Relaxed structures: PtNiGeSi

In PtNiGeSi, every Pt atom was replaced by Ru or Pd. Each began in the structure of PtNiGeSi, and the atoms and the lattice relaxed within its symmetry.

PtNiGeSi (Pm), relaxed in LDA (Quantum ESPRESSO):
{"group": "Pm", "cell": {"a": 5.411, "b": 3.46, "c": 5.835, "beta": 90.47}, "sites": [["Ge", "1a", 0.684, 0, 0.1089], ["Ge", "1b", 0.8207, 0.5, 0.5596], ["Ni", "1b", 0.0089, 0.5, 0.1965], ["Ni", "1b", 0.4786, 0.5, 0.3029], ["Pt", "1a", 0.0075, 0, 0.8224], ["Pt", "1a", 0.493, 0, 0.6834], ["Si", "1a", 0.1879, 0, 0.3934], ["Si", "1b", 0.3195, 0.5, 0.9329]]}

RuNiGeSi (Pm), relaxed in LDA (Quantum ESPRESSO):
{"group": "Pm", "cell": {"a": 5.605, "b": 3.046, "c": 6.036, "beta": 90.61}, "sites": [["Ge", "1a", 0.6891, 0, 0.076], ["Ge", "1b", 0.8101, 0.5, 0.5477], ["Ni", "1b", 0.0113, 0.5, 0.1958], ["Ni", "1b", 0.4794, 0.5, 0.3056], ["Ru", "1a", 0.011, 0, 0.8111], ["Ru", "1a", 0.5002, 0, 0.6913], ["Si", "1a", 0.1874, 0, 0.4297], ["Si", "1b", 0.3115, 0.5, 0.9429]]}

PdNiGeSi (Pm), relaxed in LDA (Quantum ESPRESSO):
{"group": "Pm", "cell": {"a": 5.415, "b": 3.393, "c": 5.865, "beta": 90.43}, "sites": [["Ge", "1a", 0.6847, 0, 0.1035], ["Ge", "1b", 0.8195, 0.5, 0.5575], ["Ni", "1b", 0.0067, 0.5, 0.1937], ["Ni", "1b", 0.4773, 0.5, 0.3063], ["Pd", "1a", 0.0102, 0, 0.8192], ["Pd", "1a", 0.4954, 0, 0.6848], ["Si", "1a", 0.1865, 0, 0.3973], ["Si", "1b", 0.3196, 0.5, 0.9377]]}
